Relaxed structures: Ge2Bi3SbTe8

Biaxial strain was applied to a sheet of Ge2Bi3SbTe8 in its plane. Positive strain is tensile. Only the atoms relaxed in the strained cells.

A sheet of Ge2Bi3SbTe8, relaxed in PBEsol (VASP):
14
Lattice="4.2716 0 0 0 7.4121 0 0 0 24.0209" pbc="T T F"
Te 0 0.081 6.546
Te 2.136 3.635 6.586
Sb 0 2.459 8.281
Bi 2.136 6.184 8.274
Te 2.136 1.254 10.303
Te 0 4.927 10.321
Ge 0 7.408 11.926
Ge 2.136 3.71 11.99
Te 0 2.464 13.611
Te 2.136 6.183 13.603
Bi 2.136 1.234 15.715
Bi 0 4.941 15.692
Te 2.136 3.708 17.453
Te 0 7.403 17.461

A sheet of Ge2Bi3SbTe8, -3% biaxial strain in its plane, relaxed in PBEsol (VASP):
14
Lattice="4.1434 0 0 0 7.1894 0 0 0 24.0209" pbc="T T F"
Te 0 0.067 6.386
Te 2.072 3.537 6.421
Sb 0 2.387 8.17
Bi 2.072 5.999 8.181
Te 2.072 1.224 10.256
Te 0 4.77 10.283
Ge 0 7.186 11.921
Ge 2.072 3.599 11.995
Te 2.072 6.004 13.639
Te 0 2.384 13.656
Bi 2.072 1.195 15.823
Bi 0 4.792 15.789
Te 2.072 3.6 17.614
Te 0 7.175 17.627

A sheet of Ge2Bi3SbTe8, -1.5% biaxial strain in its plane, relaxed in PBEsol (VASP):
14
Lattice="4.2075 0 0 0 7.3005 0 0 0 24.0209" pbc="T T F"
Te 0 0.075 6.466
Te 2.104 3.584 6.505
Sb 0 2.423 8.23
Bi 2.104 6.091 8.223
Te 2.104 1.238 10.28
Te 0 4.849 10.301
Ge 0 7.298 11.93
Ge 2.104 3.652 11.985
Te 0 2.425 13.633
Te 2.104 6.092 13.622
Bi 0 4.868 15.744
Bi 2.104 1.215 15.764
Te 2.104 3.653 17.534
Te 0 7.291 17.543

A sheet of Ge2Bi3SbTe8, +1.5% biaxial strain in its plane, relaxed in PBEsol (VASP):
14
Lattice="4.3357 0 0 0 7.5229 0 0 0 24.0209" pbc="T T F"
Te 0 0.088 6.624
Te 2.168 3.686 6.665
Sb 0 2.495 8.333
Bi 2.168 6.276 8.319
Te 2.168 1.271 10.326
Te 0 5.007 10.34
Ge 0 7.516 11.931
Ge 2.168 3.762 11.985
Te 0 2.504 13.59
Te 2.168 6.274 13.584
Bi 0 5.014 15.645
Bi 2.168 1.251 15.663
Te 2.168 3.762 17.374
Te 0 7.516 17.38

A sheet of Ge2Bi3SbTe8, +3% biaxial strain in its plane, relaxed in PBEsol (VASP):
14
Lattice="4.3997 0 0 0 7.6341 0 0 0 24.0209" pbc="T T F"
Te 0 0.098 6.703
Te 2.2 3.735 6.748
Sb 0 2.527 8.382
Bi 2.2 6.376 8.373
Te 2.2 1.28 10.352
Te 0 5.092 10.359
Ge 0 7.618 11.92
Ge 2.2 3.828 11.996
Te 0 2.547 13.566
Te 2.2 6.358 13.566
Bi 2.2 1.272 15.614
Bi 0 5.083 15.592
Te 2.2 3.814 17.294
Te 0 7.629 17.296
